Relaxed structures from a DFT study of interstitial W in InP (F-43m)

They can include metastable forms and reference structures, such as a clean host or a free molecule. Learned potentials proposed many of the starting structures, and made any amorphous part.

A periodic cell (In27P27W, charge -1, atomic moments summing to 0.7 μB), relaxed in r2SCAN+rVV10:
55
Lattice="-8.8286 0 8.8286 0 8.8286 8.8286 -8.8286 8.8286 0" pbc="T T T"
In -8.816 5.89 2.93
In -8.836 11.693 2.972
P -4.242 4.252 4.192
P -7.314 7.373 4.343
P -10.262 10.13 4.436
In -5.688 5.802 5.491
In -11.718 11.696 5.835
In -5.876 0.029 5.868
In -8.804 3.144 6.013
In -11.748 5.925 5.954
In -8.784 8.699 5.96
In -3.043 8.839 5.975
In -5.899 11.704 5.959
P -7.059 4.619 7.213
P -10.173 13.145 7.241
P -4.407 7.115 7.255
P -7.325 10.185 7.428
P -13.213 10.302 7.36
P -10.216 7.25 7.506
In -11.52 14.706 8.673
In -8.802 0.04 8.794
In -5.896 2.961 8.783
In -14.711 5.891 8.825
In -11.729 8.825 8.823
In -8.795 11.727 8.827
In -3.012 11.695 8.837
In -5.945 8.657 8.91
W -6.124 5.918 9.04
In -8.846 5.746 9.152
P -13.231 13.491 10.08
P -13.231 7.367 10.29
P -4.446 10.17 10.269
P -16.162 10.328 10.259
P -10.435 10.454 10.305
P -7.346 13.224 10.288
P -10.239 16.201 10.258
P -10.396 4.262 10.376
P -7.609 7.435 10.628
In -11.697 5.938 11.738
In -14.692 8.881 11.737
In -5.893 11.685 11.704
In -11.916 11.976 11.767
In -11.793 17.57 11.751
In -6.097 5.906 11.909
In -8.981 9.117 11.892
P -13.242 10.336 13.244
P -10.336 7.43 13.282
P -16.219 13.132 13.317
P -10.31 13.299 13.26
P -13.267 16.132 13.265
P -7.368 10.431 13.36
In -8.813 5.923 14.655
P -10.292 10.339 16.174
P -13.248 13.224 16.199
P -16.171 16.193 16.166

A periodic cell (In64P64W, charge +1, atomic moments summing to 2.3 μB), relaxed in r2SCAN+rVV10:
129
Lattice="-11.7714 0 11.7714 0 11.7714 11.7714 -11.7714 11.7714 0" pbc="T T T"
W -5.861 6.319 2.959
In -11.778 8.844 2.954
In -14.699 11.759 2.953
In -11.728 14.679 2.957
P -4.514 4.507 4.314
P -10.312 10.345 4.402
P -13.262 13.269 4.418
P -7.502 7.152 4.575
In -2.965 3.002 5.863
In -11.765 5.899 5.895
In -14.707 8.834 5.89
In -2.974 8.815 5.853
In -8.829 8.924 5.891
In -17.644 11.759 5.899
In -11.787 11.8 5.9
In -5.918 5.856 6.077
P -10.277 7.378 7.342
P -16.18 13.268 7.338
P -7.382 4.331 7.426
P -4.4 7.368 7.389
P -13.235 10.303 7.362
P -7.334 10.339 7.375
P -10.295 13.258 7.365
P -13.243 16.205 7.354
In -11.77 2.941 8.827
In -14.702 5.898 8.83
In -8.834 5.895 8.828
In -17.642 8.844 8.818
In -11.766 8.825 8.831
In -5.89 8.839 8.844
In -0.002 8.826 8.824
In -14.697 11.799 8.813
In -8.832 11.794 8.85
In -11.763 14.732 8.834
In -5.889 14.677 8.79
In -17.641 14.679 8.871
In -14.7 17.661 8.853
P -10.308 4.426 10.29
P -13.255 7.377 10.319
P -7.356 7.355 10.3
P -16.196 10.345 10.287
P -10.295 10.3 10.302
P -4.406 10.301 10.298
P -19.152 13.243 10.309
P -13.231 13.258 10.302
P -7.35 13.265 10.324
P -16.181 16.188 10.307
P -10.283 16.208 10.314
P -13.239 19.14 10.31
In -8.831 2.972 11.768
In -11.771 5.894 11.764
In -5.881 5.894 11.774
In -20.579 8.828 11.789
In -8.827 8.828 11.771
In -2.944 8.836 11.78
In -14.705 8.923 11.767
In -17.651 11.823 11.765
In -11.746 11.795 11.766
In -5.89 11.755 11.763
In -14.702 14.73 11.773
In -2.93 14.684 11.757
In -8.794 14.77 11.801
In -11.778 17.666 11.774
P -16.021 7.151 13.092
P -13.173 4.331 13.215
P -10.299 7.355 13.241
P -7.354 10.293 13.244
P -19.147 10.368 13.223
P -22.061 13.243 13.218
P -4.389 13.204 13.224
P -16.18 13.27 13.245
P -10.271 13.267 13.246
P -19.127 16.198 13.242
P -16.18 19.132 13.246
P -10.314 19.147 13.24
P -13.233 22.075 13.241
P -13.221 10.339 13.262
P -13.236 16.191 13.25
P -7.247 16.283 13.348
In -14.522 5.856 14.681
In -8.824 5.894 14.716
In -11.754 8.839 14.708
In -17.676 8.986 14.698
In -20.604 11.823 14.718
In -14.711 11.809 14.715
In -8.834 11.756 14.708
In -5.882 14.59 14.717
In -17.653 14.739 14.715
In -11.806 14.677 14.709
In -14.708 17.666 14.718
In -17.652 20.6 14.717
In -8.995 17.627 14.751
P -13.21 7.368 16.199
P -16.181 10.347 16.189
P -10.299 10.3 16.191
P -13.251 13.236 16.209
P -7.374 13.204 16.209
P -19.123 13.27 16.188
P -10.36 16.11 16.214
P -22.063 16.188 16.186
P -16.179 16.199 16.189
P -19.123 19.131 16.187
P -13.236 19.133 16.191
P -16.18 22.069 16.189
In -8.817 8.835 17.653
In -17.653 11.81 17.658
In -11.781 11.755 17.664
In -20.596 14.731 17.665
In -14.706 14.739 17.662
In -8.84 14.685 17.669
In -23.516 17.661 17.668
In -17.651 17.666 17.659
P -13.258 10.267 19.111
P -16.159 13.238 19.117
P -10.312 13.221 19.139
P -19.119 16.191 19.132
P -13.23 16.2 19.137
P -22.059 19.14 19.129
P -16.177 19.132 19.132
P -19.128 22.074 19.135
In -14.704 11.756 20.587
In -20.595 17.666 20.59
In -20.606 23.533 20.607
P -16.155 16.11 22.006
P -13.231 13.221 22.057
P -19.128 19.148 22.053
P -22.063 22.047 22.077
In -17.617 17.627 23.37
In -23.532 23.533 23.534

A periodic cell (In64P64W, charge +1, atomic moments summing to 2.3 μB), relaxed in r2SCAN+rVV10:
129
Lattice="-11.7714 0 11.7714 0 11.7714 11.7714 -11.7714 11.7714 0" pbc="T T T"
In -2.945 2.952 0.017
In -11.767 11.777 0.019
In -2.97 5.909 2.949
In -11.771 14.712 2.946
In -8.803 11.75 2.959
P -4.41 4.375 4.39
P -10.319 10.306 4.406
P -13.249 13.237 4.404
P -7.554 7.207 4.656
W -5.783 8.625 5.437
In -5.939 5.655 5.91
In -11.787 11.78 5.88
In -14.71 14.696 5.881
In -9.007 8.824 5.968
P -4.529 7.433 7.285
P -7.304 10.248 7.29
P -10.303 13.245 7.34
P -13.257 16.197 7.336
P -7.405 4.334 7.441
P -10.382 7.327 7.439
P -13.246 10.301 7.352
P -16.195 13.243 7.351
In -2.959 5.917 8.79
In -14.713 11.781 8.811
In -8.822 11.767 8.796
In -11.778 14.724 8.818
In -8.854 5.88 8.86
In -11.819 8.839 8.866
In -5.917 8.851 8.935
In -2.947 11.788 8.865
In -17.656 14.667 8.868
In -5.907 14.754 8.87
In -11.741 20.592 8.868
P -10.317 4.399 10.321
P -13.255 7.329 10.297
P -7.387 7.345 10.33
P -16.189 10.308 10.272
P -10.295 10.302 10.282
P -4.409 10.316 10.334
P -19.159 13.225 10.309
P -7.369 13.235 10.295
P -13.248 13.251 10.287
P -16.2 16.213 10.27
P -10.308 16.19 10.291
P -13.262 19.133 10.292
In -14.7 8.838 11.708
In -17.659 11.774 11.737
In -14.711 14.745 11.742
In -11.788 5.877 11.784
In -8.851 8.841 11.785
In -11.764 11.788 11.752
In -5.906 11.782 11.787
In -20.612 14.706 11.786
In -8.849 14.71 11.763
In -17.66 17.657 11.782
In -11.788 17.652 11.761
In -14.713 20.596 11.788
P -16.146 7.335 13.152
P -10.31 7.353 13.239
P -19.116 10.303 13.219
P -13.239 10.286 13.207
P -10.314 13.247 13.248
P -4.417 13.238 13.242
P -16.21 13.27 13.199
P -19.139 16.188 13.239
P -13.252 16.187 13.245
P -7.351 16.182 13.22
P -16.194 19.13 13.25
P -10.315 19.143 13.219
P -13.245 22.072 13.247
P -13.255 4.419 13.271
P -7.371 10.302 13.251
P -22.059 13.227 13.271
In -17.575 8.83 14.55
In -14.731 11.78 14.616
In -8.83 5.896 14.71
In -11.762 8.841 14.697
In -5.895 8.833 14.718
In -8.845 11.775 14.716
In -2.953 11.765 14.714
In -17.657 14.734 14.704
In -11.796 14.705 14.721
In -5.907 14.692 14.697
In -8.858 17.642 14.656
In -14.72 17.661 14.717
In -11.784 20.594 14.711
P -13.222 7.35 16.167
P -10.315 10.303 16.188
P -13.286 13.212 16.169
P -7.372 13.243 16.188
P -19.139 13.271 16.177
P -22.073 16.193 16.176
P -16.191 16.188 16.186
P -10.309 16.186 16.178
P -19.136 19.131 16.185
P -13.248 19.128 16.188
P -16.194 22.071 16.187
P -16.096 10.449 16.364
In -14.72 14.714 17.648
In -8.835 8.833 17.651
In -14.546 8.882 17.652
In -11.792 11.774 17.65
In -5.894 11.774 17.652
In -17.649 11.94 17.715
In -20.612 14.737 17.656
In -8.86 14.7 17.653
In -11.785 17.65 17.653
In -23.531 17.657 17.655
In -17.665 17.662 17.654
In -14.72 20.604 17.655
P -10.328 13.237 19.127
P -19.133 16.192 19.129
P -13.247 16.172 19.119
P -22.076 19.136 19.127
P -16.19 19.128 19.119
P -19.137 22.074 19.119
P -13.204 10.321 19.206
P -16.166 13.309 19.209
In -8.842 11.769 20.584
In -11.784 14.715 20.606
In -20.609 17.661 20.591
In -14.722 17.651 20.578
In -17.66 20.605 20.58
P -13.238 13.25 22.099
P -16.173 16.192 22.078
P -19.134 19.136 22.051
P -22.065 22.087 22.087
In -17.671 17.653 23.5
In -20.596 20.602 23.526

A periodic cell (In27P27W, charge +1, atomic moments summing to 2.2 μB), relaxed in r2SCAN+rVV10:
55
Lattice="-8.8286 0 8.8286 0 8.8286 8.8286 -8.8286 8.8286 0" pbc="T T T"
In -8.834 8.833 0.024
In -2.921 2.905 0.063
In -5.767 2.934 2.978
In -8.764 5.877 2.986
In -11.711 8.766 3.012
In -6.018 8.998 3.021
In -8.848 11.718 3.039
W -2.011 5.123 3.794
P -4.232 4.454 4.389
P -7.263 7.318 4.456
P -10.212 10.16 4.508
In -8.78 2.977 5.918
In -11.737 5.872 5.938
In -5.752 5.889 5.928
In -14.697 8.83 5.88
In -11.647 11.738 5.895
In -8.86 14.681 5.91
In -8.732 8.73 5.981
In -2.932 8.87 5.969
In -5.859 11.749 5.95
P -13.258 10.396 7.283
P -7.307 4.454 7.381
P -10.268 7.317 7.437
P -4.33 7.342 7.435
P -7.298 10.251 7.43
P -10.241 13.19 7.455
In -11.69 9.014 8.679
In -6.01 14.654 8.701
In -8.777 5.88 8.916
In -5.829 8.798 8.9
In -8.75 11.733 8.909
In -14.684 11.816 8.859
In -11.71 14.684 8.9
P -13.737 7.876 9.794
P -10.275 10.289 10.349
P -16.249 10.389 10.29
P -10.233 16.159 10.348
P -10.329 4.421 10.391
P -7.304 7.334 10.378
P -4.337 10.242 10.37
P -13.206 13.229 10.355
P -7.281 13.225 10.357
In -12.266 6.656 11.193
In -8.755 8.854 11.801
In -11.735 11.777 11.822
In -14.678 14.681 11.841
P -10.361 7.418 13.212
P -13.219 10.302 13.281
P -7.311 10.344 13.268
P -16.161 13.21 13.295
P -10.26 13.249 13.279
P -13.212 16.152 13.303
P -16.261 16.212 16.118
P -10.257 10.337 16.21
P -13.205 13.221 16.238

A periodic cell (In27P27W, charge +2, atomic moments summing to 2.9 μB), relaxed in r2SCAN+rVV10:
55
Lattice="-8.8286 0 8.8286 0 8.8286 8.8286 -8.8286 8.8286 0" pbc="T T T"
In -2.942 2.937 0.004
In -5.881 5.872 0.118
In -2.846 0.119 2.898
In -5.879 2.957 2.941
In -8.819 5.897 2.944
In -2.949 5.853 2.943
In -5.881 8.796 2.949
P -4.421 4.407 4.416
P -7.352 7.343 4.417
P -10.254 10.333 4.464
In -5.9 0.169 5.849
In -8.835 2.967 5.885
In -2.958 2.962 5.885
In -11.666 5.883 5.888
In -5.886 5.883 5.884
In -0.135 5.936 5.926
In -8.822 8.793 5.888
In -2.94 8.795 5.894
In -5.86 11.547 5.936
P -7.358 4.412 7.348
P -4.418 7.341 7.356
P -10.296 7.357 7.383
P -7.398 10.237 7.411
P -13.23 10.306 7.37
P -10.312 13.223 7.375
In -5.889 2.966 8.81
In -8.837 5.855 8.816
In -2.945 5.9 8.822
In -11.772 8.831 8.835
In -5.88 8.796 8.835
In -8.84 11.764 8.839
In -8.855 0.115 8.885
P -10.294 4.396 10.305
P -13.214 7.352 10.313
P -7.411 7.366 10.276
P -16.134 10.323 10.332
P -10.325 10.308 10.301
P -4.434 10.294 10.292
P -13.229 13.234 10.282
P -7.377 13.218 10.312
P -10.286 16.185 10.29
In -5.839 5.974 11.617
In -8.856 8.841 11.756
In -17.632 11.794 11.783
In -11.786 11.778 11.777
P -10.318 7.354 13.208
P -13.205 10.243 13.221
P -7.402 10.329 13.201
P -10.294 13.234 13.217
P -13.223 16.188 13.237
P -16.064 13.23 13.354
W -14.766 14.822 14.665
P -13.312 13.239 16.117
P -10.311 10.304 16.156
P -16.169 16.166 16.205

A periodic cell (In27P27W, charge +4, net moment 2 μB), relaxed in HSE06:
55
Lattice="-8.8286 0 8.8286 0 8.8286 8.8286 -8.8286 8.8286 0" pbc="T T T"
In -0.097 0.111 0.098
In -2.893 2.908 0.068
In -5.886 5.896 0.24
In -2.851 0.104 2.842
In -0.063 2.9 2.871
In -5.874 2.954 2.979
In -8.802 5.882 2.971
In -2.962 5.864 2.97
In -5.895 8.796 2.965
P -4.416 4.408 4.428
P -7.346 7.337 4.425
P -10.285 10.295 4.457
In -5.887 0.198 5.885
In -8.808 2.959 5.902
In -2.961 2.953 5.876
In -11.543 5.909 5.881
In -5.881 5.88 5.887
In -0.222 5.907 5.888
In -8.805 8.798 5.875
In -2.958 8.803 5.9
In -5.885 11.536 5.881
P -7.348 4.412 7.35
P -4.414 7.339 7.349
P -10.267 7.387 7.407
P -13.207 10.305 7.39
P -7.382 10.259 7.391
P -10.316 13.201 7.382
In -5.893 2.958 8.8
In -8.804 5.865 8.808
In -2.961 5.883 8.8
In -5.869 8.796 8.808
In -8.823 11.769 8.833
In -11.753 8.846 8.851
P -10.3 4.454 10.301
P -13.191 7.386 10.339
P -7.403 7.391 10.266
P -16.134 10.298 10.311
P -10.3 10.323 10.297
P -4.462 10.299 10.294
P -13.215 13.204 10.268
P -7.379 13.195 10.338
P -10.295 16.123 10.302
In -5.889 5.897 11.54
In -8.85 8.852 11.746
In -11.77 11.772 11.763
P -10.326 7.391 13.196
P -13.206 10.261 13.209
P -7.395 10.307 13.214
P -10.276 13.202 13.219
P -16.086 13.301 13.336
P -13.306 16.07 13.307
W -14.716 14.713 14.717
P -10.314 10.305 16.15
P -13.339 13.312 16.092
P -16.112 16.067 16.14

A periodic cell (In27P27W, charge +3, net moment 3 μB), relaxed in HSE06:
55
Lattice="-8.8286 0 8.8286 0 8.8286 8.8286 -8.8286 8.8286 0" pbc="T T T"
In -2.925 2.943 0.028
In -0.084 0.105 0.072
In -5.88 5.886 0.186
In -2.866 0.105 2.864
In -0.035 2.93 2.896
In -5.875 2.961 2.961
In -8.811 5.885 2.957
In -2.954 5.867 2.965
In -5.897 8.794 2.954
P -4.416 4.41 4.425
P -7.351 7.334 4.419
P -10.278 10.309 4.45
In -5.887 0.202 5.885
In -8.815 2.962 5.895
In -2.951 2.962 5.881
In -11.588 5.878 5.891
In -5.883 5.88 5.887
In -0.173 5.88 5.877
In -8.816 8.793 5.874
In -2.95 8.794 5.903
In -5.88 11.525 5.892
P -7.348 4.41 7.353
P -4.414 7.334 7.358
P -10.275 7.37 7.392
P -7.388 10.232 7.398
P -13.209 10.321 7.388
P -10.313 13.211 7.387
In -5.89 2.961 8.815
In -8.811 5.866 8.812
In -2.955 5.884 8.818
In -11.761 8.831 8.838
In -5.868 8.793 8.823
In -8.825 11.755 8.831
P -10.302 4.438 10.298
P -13.203 7.37 10.328
P -7.39 7.372 10.28
P -16.149 10.304 10.313
P -10.3 10.299 10.298
P -4.446 10.31 10.287
P -13.217 13.209 10.286
P -7.378 13.206 10.323
P -10.297 16.153 10.303
In -5.89 5.888 11.594
In -8.84 8.836 11.759
In -11.77 11.754 11.771
P -10.316 7.373 13.214
P -13.204 10.234 13.21
P -7.389 10.322 13.213
P -10.277 13.207 13.215
P -13.257 16.118 13.282
P -16.074 13.25 13.357
W -14.73 14.811 14.697
P -13.353 13.281 16.071
P -10.321 10.316 16.154
P -16.143 16.119 16.172

A periodic cell (In27P27W, charge +2, net moment 4 μB), relaxed in HSE06:
55
Lattice="-8.8286 0 8.8286 0 8.8286 8.8286 -8.8286 8.8286 0" pbc="T T T"
In -0.057 0.115 0.057
In -5.91 5.899 0.139
In -2.892 0.116 2.891
In -8.831 5.893 2.949
In -5.898 8.794 2.946
In -5.884 2.958 2.955
In -2.95 5.861 2.951
P -4.419 4.409 4.423
P -7.358 7.336 4.418
P -10.274 10.319 4.448
In -5.884 0.164 5.89
In -8.821 2.956 5.892
In -2.951 2.958 5.885
In -11.638 5.896 5.869
In -5.888 5.88 5.889
In -0.136 5.892 5.905
In -8.832 8.793 5.878
In -2.944 8.793 5.898
In -5.89 11.546 5.887
P -7.353 4.407 7.357
P -4.414 7.335 7.361
P -10.287 7.354 7.387
P -7.393 10.231 7.396
P -13.216 10.313 7.386
P -10.317 13.214 7.387
In -11.781 2.961 8.826
In -5.889 2.956 8.823
In -8.824 5.861 8.824
In -2.945 5.893 8.831
In -11.768 8.82 8.838
In -5.877 8.792 8.831
In -8.832 11.754 8.834
P -10.302 4.412 10.301
P -13.219 7.354 10.32
P -7.385 7.354 10.288
P -16.156 10.318 10.329
P -10.3 10.287 10.303
P -4.448 10.319 10.277
P -13.216 13.212 10.287
P -7.384 13.215 10.321
P -10.301 16.188 10.305
In -5.868 5.893 11.636
In -8.825 2.965 11.776
In -8.836 8.821 11.768
In -11.771 11.752 11.772
P -10.315 7.354 13.22
P -13.21 10.232 13.213
P -7.383 10.312 13.221
P -10.286 13.212 13.222
P -13.221 16.158 13.22
P -16.086 13.252 13.344
W -14.709 14.875 14.723
P -13.348 13.252 16.087
P -10.328 10.319 16.157
P -16.213 16.16 16.21

A periodic cell (In27P27W, charge +1, net moment 3 μB), relaxed in HSE06:
55
Lattice="-8.8286 0 8.8286 0 8.8286 8.8286 -8.8286 8.8286 0" pbc="T T T"
In -5.9 5.897 0.119
In -0.057 2.922 2.908
In -5.885 2.96 2.957
In -8.836 5.912 2.964
In -2.957 5.882 2.961
In -5.904 8.835 2.967
P -4.424 4.417 4.435
P -7.373 7.372 4.438
P -10.331 10.289 4.418
In -5.855 0.161 5.9
In -2.966 2.94 5.895
In -8.834 2.972 5.901
In -11.684 5.927 5.917
In -5.894 5.903 5.893
In -0.179 5.874 5.95
In -8.865 8.827 5.898
In -2.946 8.824 5.897
In -5.915 11.578 5.959
P -7.36 4.433 7.367
P -10.297 7.381 7.432
P -4.415 7.36 7.363
P -7.417 10.24 7.439
P -13.24 10.354 7.437
P -10.357 13.205 7.421
In -8.8 0.038 8.805
In -8.82 5.89 8.846
In -2.959 5.902 8.838
In -5.884 8.813 8.834
In -5.898 3.002 8.86
In -11.776 8.863 8.878
In -8.852 11.77 8.878
P -10.321 4.429 10.294
P -13.236 7.378 10.34
P -7.37 7.387 10.297
P -16.173 10.309 10.308
P -4.438 10.332 10.269
P -7.385 13.236 10.341
P -13.235 13.279 10.317
P -10.266 16.186 10.264
P -10.317 10.316 10.367
In -5.806 6.013 11.678
In -2.917 8.875 11.67
In -8.822 8.835 11.798
In -11.8 11.813 11.813
P -10.318 7.364 13.243
P -13.237 10.282 13.255
P -7.376 10.336 13.25
P -10.299 13.262 13.26
P -13.145 16.323 13.373
P -16.329 13.066 13.464
W -14.834 14.628 14.347
P -13.349 13.303 16.142
P -16.118 16.129 16.133
P -10.305 10.308 16.177
In -11.785 11.806 17.63

A periodic cell (In27P27W, net moment 2 μB), relaxed in HSE06:
55
Lattice="-8.8286 0 8.8286 0 8.8286 8.8286 -8.8286 8.8286 0" pbc="T T T"
In -0.091 0.103 0.037
In -2.951 0.095 2.942
In -8.853 5.916 2.948
In -5.891 2.973 2.95
P -4.419 4.432 4.421
P -7.361 7.363 4.409
P -10.282 10.347 4.436
In -11.677 5.923 5.778
In -5.841 11.497 5.828
In -5.854 0.152 5.89
In -8.826 2.961 5.886
In -2.946 2.982 5.894
In -5.891 5.903 5.891
In -8.84 8.825 5.878
In -2.89 8.773 5.885
In -8.858 14.692 6.127
P -7.353 4.421 7.361
P -10.295 7.35 7.351
P -4.414 7.366 7.365
P -7.371 10.25 7.377
P -13.191 10.342 7.389
P -10.37 13.221 7.45
In -11.819 3.032 8.809
In -5.885 2.955 8.834
In -8.82 5.897 8.832
In -11.79 8.789 8.829
In -5.883 8.822 8.849
In -8.832 11.756 8.833
In -2.969 5.914 8.86
In -6.096 14.702 8.864
P -13.274 7.273 10.243
P -10.311 4.441 10.3
P -7.341 7.343 10.316
P -10.279 10.228 10.301
P -16.193 10.331 10.32
P -4.433 10.354 10.275
P -13.195 13.212 10.29
P -10.328 16.219 10.319
P -7.431 13.222 10.36
In -14.724 8.774 11.701
In -14.601 14.738 11.703
In -8.833 3.004 11.784
In -11.771 5.914 11.789
In -8.815 8.785 11.813
In -11.743 11.731 11.75
P -13.174 10.164 13.168
P -7.367 10.33 13.222
P -15.947 13.164 13.167
P -10.276 13.219 13.194
P -13.24 16.247 13.25
P -10.23 7.272 13.305
W -14.996 14.424 14.937
P -13.216 13.23 15.934
P -10.357 10.36 16.169
P -16.14 16.437 16.223

A periodic cell (In27P27W, charge -1, net moment 1 μB), relaxed in HSE06:
55
Lattice="-8.8286 0 8.8286 0 8.8286 8.8286 -8.8286 8.8286 0" pbc="T T T"
In -3.712 6.584 3.675
P -10.251 10.294 4.322
P -4.423 4.228 4.372
P -7.379 7.26 4.533
W -5.338 8.195 5.292
In -8.834 8.846 5.834
In -11.723 11.704 5.825
In -5.962 5.488 5.896
P -10.226 7.308 7.287
P -4.557 7.284 7.32
P -13.21 10.266 7.312
P -7.316 10.323 7.265
P -10.283 13.238 7.27
P -7.456 4.266 7.431
In -2.935 5.875 8.748
In -11.683 8.789 8.703
In -8.799 11.792 8.75
In -5.888 8.849 8.778
In -14.685 11.707 8.818
In -11.677 3.048 8.884
In -8.922 5.795 8.883
P -13.137 7.327 10.122
P -7.325 7.31 10.187
P -10.236 10.26 10.202
P -4.367 10.285 10.205
P -13.207 13.21 10.248
P -7.308 13.229 10.238
P -10.274 16.146 10.245
P -16.218 10.31 10.289
P -10.484 4.611 10.444
In -14.556 8.89 11.488
In -8.92 3.053 11.635
In -5.866 5.879 11.698
In -8.742 8.787 11.651
In -2.914 8.826 11.701
In -11.733 11.687 11.686
In -5.87 11.691 11.677
In -8.78 14.692 11.724
P -10.159 7.327 13.11
P -16.191 13.246 13.147
P -7.352 10.266 13.179
P -10.286 13.203 13.173
P -13.21 16.169 13.174
P -13.247 10.393 13.288
In -8.788 5.885 14.638
In -11.505 8.879 14.554
In -5.86 8.816 14.651
In -8.857 11.708 14.661
In -14.697 11.895 14.665
In -11.737 14.705 14.655
P -16.166 16.178 16.134
P -10.304 10.302 16.21
P -13.182 13.25 16.161
In -14.673 14.716 17.585
In -17.629 17.644 17.619

A periodic cell (In27P27W, charge +6), relaxed in HSE06:
55
Lattice="-8.8286 0 8.8286 0 8.8286 8.8286 -8.8286 8.8286 0" pbc="T T T"
In -0.142 0.13 0.143
In -2.804 2.793 0.138
In -5.89 5.924 0.293
In -2.794 0.134 2.802
In -0.139 2.788 2.806
In -5.87 2.972 2.975
In -8.788 5.884 2.987
In -2.979 5.856 2.981
In -5.897 8.781 2.992
P -4.422 4.408 4.429
P -7.341 7.327 4.438
P -10.29 10.28 4.493
In -5.892 0.293 5.885
In -8.8 2.973 5.899
In -2.972 2.972 5.879
In -11.483 5.924 5.887
In -5.885 5.865 5.891
In -0.292 5.924 5.882
In -8.783 8.781 5.885
In -2.989 8.784 5.896
In -5.893 11.486 5.885
P -4.429 7.33 7.345
P -7.35 4.409 7.351
P -10.26 7.407 7.428
P -13.197 10.331 7.41
P -7.398 10.264 7.406
P -10.325 13.204 7.391
In -5.901 2.973 8.803
In -8.796 5.858 8.798
In -2.983 5.887 8.793
In -5.874 8.786 8.788
In -8.836 11.776 8.837
In -11.751 8.863 8.857
P -10.3 4.464 10.305
P -13.179 7.406 10.347
P -7.427 7.414 10.258
P -16.115 10.278 10.311
P -10.309 10.34 10.299
P -4.479 10.282 10.297
P -13.217 13.207 10.278
P -7.386 13.2 10.33
P -10.296 16.097 10.305
In -5.895 5.926 11.485
In -8.864 8.87 11.741
In -11.774 11.778 11.768
P -10.344 7.411 13.176
P -13.203 10.264 13.205
P -7.411 10.333 13.19
P -10.277 13.202 13.215
P -16.057 13.37 13.377
P -13.366 16.06 13.37
W -14.715 14.7 14.721
P -10.306 10.281 16.117
P -13.375 13.37 16.058
P -16.066 16.062 16.068

A periodic cell (In27P27W, charge +5, net moment 1 μB), relaxed in HSE06:
55
Lattice="-8.8286 0 8.8286 0 8.8286 8.8286 -8.8286 8.8286 0" pbc="T T T"
In -0.126 0.145 0.12
In -2.865 2.887 0.084
In -5.899 5.914 0.271
In -2.821 0.141 2.817
In -0.092 2.872 2.85
In -5.867 2.957 2.979
In -8.796 5.892 2.974
In -2.967 5.859 2.975
In -5.899 8.793 2.971
P -4.419 4.41 4.427
P -7.342 7.335 4.428
P -10.285 10.298 4.47
In -5.889 0.219 5.887
In -8.796 2.961 5.903
In -2.972 2.958 5.875
In -11.503 5.913 5.872
In -5.882 5.875 5.886
In -0.257 5.914 5.895
In -8.799 8.791 5.872
In -2.967 8.794 5.903
In -5.886 11.493 5.882
P -7.345 4.414 7.349
P -4.423 7.336 7.347
P -10.263 7.392 7.412
P -13.207 10.311 7.396
P -7.392 10.253 7.398
P -10.326 13.197 7.388
In -5.9 2.961 8.798
In -8.799 5.858 8.803
In -2.969 5.893 8.799
In -5.864 8.794 8.803
In -11.752 8.851 8.848
In -8.829 11.768 8.833
P -10.3 4.461 10.302
P -13.186 7.393 10.339
P -7.408 7.398 10.264
P -16.132 10.299 10.314
P -10.299 10.321 10.298
P -4.463 10.303 10.288
P -13.213 13.201 10.269
P -7.384 13.193 10.337
P -10.295 16.127 10.301
In -5.878 5.915 11.511
In -8.848 8.855 11.749
In -11.767 11.77 11.764
P -10.331 7.398 13.192
P -13.199 10.254 13.203
P -7.394 10.313 13.208
P -10.265 13.194 13.212
P -13.327 16.036 13.344
P -16.058 13.319 13.37
W -14.709 14.68 14.717
P -10.316 10.307 16.135
P -13.362 13.324 16.063
P -16.084 16.033 16.103

A periodic cell (In27P27W, charge +4), relaxed in HSE06:
55
Lattice="-8.8286 0 8.8286 0 8.8286 8.8286 -8.8286 8.8286 0" pbc="T T T"
In -0.089 0.143 0.077
In -2.904 2.946 0.052
In -5.911 5.911 0.246
In -2.861 0.138 2.85
In -0.057 2.932 2.883
In -5.867 2.947 2.981
In -8.811 5.904 2.955
In -2.96 5.858 2.973
In -5.906 8.802 2.954
P -4.422 4.412 4.43
P -7.349 7.341 4.42
P -10.281 10.314 4.449
In -5.889 0.159 5.888
In -2.97 2.948 5.873
In -8.798 2.952 5.904
In -11.529 5.908 5.859
In -5.884 5.887 5.886
In -0.225 5.91 5.909
In -8.815 8.801 5.864
In -2.951 8.805 5.909
In -5.884 11.499 5.882
P -7.344 4.416 7.348
P -4.416 7.342 7.352
P -10.267 7.38 7.401
P -7.39 10.248 7.397
P -13.219 10.299 7.383
P -10.33 13.198 7.387
In -5.901 2.953 8.799
In -8.805 5.858 8.811
In -2.955 5.904 8.813
In -11.76 8.839 8.84
In -5.86 8.801 8.818
In -8.83 11.765 8.833
P -10.301 4.454 10.302
P -13.195 7.379 10.335
P -7.397 7.385 10.272
P -16.149 10.316 10.316
P -10.3 10.306 10.298
P -4.451 10.319 10.283
P -13.213 13.202 10.266
P -7.383 13.19 10.341
P -10.296 16.17 10.298
In -5.864 5.913 11.542
In -8.842 8.845 11.758
In -11.766 11.768 11.763
P -10.324 7.384 13.206
P -13.2 10.248 13.203
P -7.382 10.299 13.223
P -10.259 13.195 13.211
P -13.294 16.025 13.318
P -16.048 13.291 13.38
W -14.709 14.677 14.718
P -13.37 13.304 16.052
P -16.112 16.023 16.139
P -10.324 10.327 16.152
